AuSbPI (Pmc21)

The starting structure is that of SnS (Pnma), with Sn replaced by equal parts of Au and Sb and S replaced by equal parts of P and I in one ordered arrangement.

VASP relaxed the cell in PBE+D3(BJ), with PBE PAW potentials (P, Sb, I, Au), a 450 eV cutoff, Gaussian smearing of 0.1 eV.

Computing times, on virtual CPUs of a shared server
Method | k-points | One run
PBE+D3(BJ) (VASP) | 9×7×4 | 2.9 min on 1 CPU
r2SCAN+D3(BJ) (VASP) | 9×7×4 | 2.6 min on 4 CPUs
One run is the wall time to compute the 8-atom cell from scratch, at fixed geometry with those k-points, plus any analysis of its bands, orbitals and charges, which differs between methods.

A machine-learned potential finds that this structure, once disturbed, distorts and gains at least 109 meV per atom. The density of states is a broadened average over interpolated bands, and can be 20% or more from the value at the Fermi level itself. The formation energy's elemental references include the I2 molecule and orthorhombic P.

The crystal is orthorhombic (Pmc21). Its primitive cell in fractional coordinates:
a, b, c = 4.136, 5.153, 9.139 Å; α, β, γ = 90°, 90°, 90°
P 0.5 0.7446 0.6563
P 0.5 0.2554 0.1563
Sb 0.5 0.2735 0.461
Sb 0.5 0.7265 0.961
I 0 0.6631 0.3099
I 0 0.3369 0.8099
Au 0 0.9704 0.5728
Au 0 0.0296 0.0728

Formation energy (eV/atom): PBE+D3(BJ) gives 0.060
Volume per atom (Å³): PBE+D3(BJ) gives 24.35
Density of states at E_F (states/eV per atom): PBE+D3(BJ) gives 0.51

It has no band gap in PBE+D3(BJ).

In PBE+D3(BJ) it is unstable against its elements.